Crystal record: Pt4In3Ge (I4/mmm)

This crystal was modelled from Pt4Zn3Ga (I4/mmm) by replacing Zn by In, then replacing Ga by Ge.

Structure relaxed by PBEsol in our DFT code. Relaxed separately: the hybrid HSE06 (our DFT code), the machine-learned potential PET-OMAD-S and optPBE-vdW (VASP).

Computing times, on virtual CPUs of a shared AMD EPYC server
Method | k-points | One run
PBEsol (our DFT code) | 9×9×9 | 88 s on 1 CPU
optPBE-vdW (VASP) | 9×9×9 | not given
r2SCAN (our DFT code) | 9×9×9 | 74 s on 1 CPU
HSE06 (our DFT code) | 7×7×7 | 44 s on 8 CPUs
PET-OMAD-S | n/a | under 1 s on 1 CPU
One run is the wall time to compute the 8-atom cell from scratch, at fixed geometry with those k-points, plus any analysis of its bands, orbitals and charges, which differs between methods.

A machine-learned potential finds that this structure, once disturbed, distorts and gains at least 46 meV per atom. PBEsol: This metal's shear constants change too much with the k-mesh or smearing to give. HSE06 tends to make a metal's bands too wide and its moments too large, so a GGA is often nearer to measurement. optPBE-vdW is a nonlocal van der Waals functional whose exchange was fitted to molecular dimers. The density of states is a broadened average over interpolated bands, and can be 20% or more from the value at the Fermi level itself.

The crystal is tetragonal (I4/mmm). Its primitive cell in POSCAR format:
Pt4In3Ge
1.0
2.311 2.311 6.3961
2.311 -2.311 6.3961
4.6219 0 0
In Ge Pt
3 1 4
Direct
0 0 0
0.2523 0.2523 0.7477
0.7477 0.7477 0.2523
0.5 0.5 0.5
0.6211 0.6211 0.8789
0.3789 0.3789 0.1211
0.1211 0.1211 0.3789
0.8789 0.8789 0.6211

At 0 K, PET-OMAD-S finds almost no stiffness against one strain.

Formation energy (eV/atom): PBEsol gives −0.312, HSE06 gives −0.453, PET-OMAD-S gives −0.301, optPBE-vdW gives −0.271
Volume per atom (Å³): PBEsol gives 17.08, HSE06 gives 17.24, PET-OMAD-S gives 17.09, optPBE-vdW gives 18.19
Density of states at E_F (states/eV per atom): PBEsol gives 0.38, HSE06 gives 0.29, optPBE-vdW gives 0.37
Highest phonon at Γ (cm⁻¹): PBEsol gives 178, PET-OMAD-S gives 188

It has no band gap in PBEsol. It has none in HSE06 either.